In3NbS4 (I-43m)

In3NbS4 was modelled from Tl3NbS4 (I-43m) by replacing Tl by In.

How was it computed?
We optimised the atoms and lattice with plane-wave r2SCAN in our DFT code, keeping the symmetry. We then ran the hybrid HSE06 (VASP) and the hybrid DD-r2SCANH+SOC (our DFT code) on the result. For comparison we relaxed it with PBEsol (our DFT code).

Computing times, on virtual CPUs of a shared AMD EPYC server
Method | k-points | One run
r2SCAN (our DFT code) | 5×5×5 | 28 s on 1 CPU
PBEsol (our DFT code) | 5×5×5 | 15 s on 1 CPU
r2SCAN+rVV10 (our DFT code) | 5×5×5 | 14 s on 1 CPU
MGGAC (VASP) | 5×5×5 | not given
HSE06 (VASP) | 3×3×3 | not given
DD-r2SCANH+SOC (our DFT code) | 3×3×3 | 2.1 min on 4 CPUs
PBEsol+DMFT (w2dynamics) | 6×6×6 | not given
One run is the wall time to compute the 8-atom cell from scratch, at fixed geometry with those k-points, plus any analysis of its bands, orbitals and charges, which differs between methods. One run of DD-r2SCANH+SOC (our DFT code) leaves out the run for its permittivity. DMFT's k-points and times are for primitive cells, which can have fewer atoms, and one run covers its bands and all the iterations of its loop.

A machine-learned potential finds that this structure, once disturbed, distorts and gains at least 23 meV per atom. The formation energy's elemental references include the S8 molecule. DD-r2SCANH is a dielectric-dependent global hybrid on r2SCAN, whose share of exact exchange is 1/ε∞. By the cell's electronic permittivity in r2SCAN, 1/ε∞ is 12.2%.

What does the calculation predict?
Property | Method and value
Band gap (eV) | r2SCAN gives 2.20, HSE06 gives 2.59, PBEsol gives 1.71, DD-r2SCANH+SOC gives 2.66
Formation energy (eV/atom) | r2SCAN gives −0.673, PBEsol gives −0.528
Volume per atom (Å³) | r2SCAN gives 27.59, PBEsol gives 25.81
Harmonic-mean electron mass (m_e) | PBEsol gives 0.628
Harmonic-mean hole mass (m_e) | r2SCAN gives 1.52, PBEsol gives 1.16
Mean electronic permittivity | r2SCAN gives 8.22, PBEsol gives 10.17
Highest TO phonon at Γ (cm⁻¹) | r2SCAN gives 423, PBEsol gives 424

In r2SCAN the gap is direct; the valence edge is mainly S p and In s; the conduction edge is mainly Nb d and In p. Dynamical mean-field theory (PBEsol+DMFT in w2dynamics; U = 3 eV and J = 0.48 eV on Nb d; a static U of 3 eV on S p) describes the paramagnet at 600 K. Such results depend on U and J, and a gap is typically 0.6 eV off. The paramagnet is an insulator, whose states are 13% Nb d just below the gap and 44% just above. It has a gap of about 2.0 eV and no large unscreened d moment.

What is known of its stability?
At 0 K, r2SCAN finds a vibration that is very soft or unstable.

Where are the atoms?
The crystal is cubic, I-43m (No. 217), with a = 7.614 Å. Its sites are S 8c (0.327, 0.327, 0.327); Nb 2a (0, 0, 0); In 6b (0, 0, 1/2).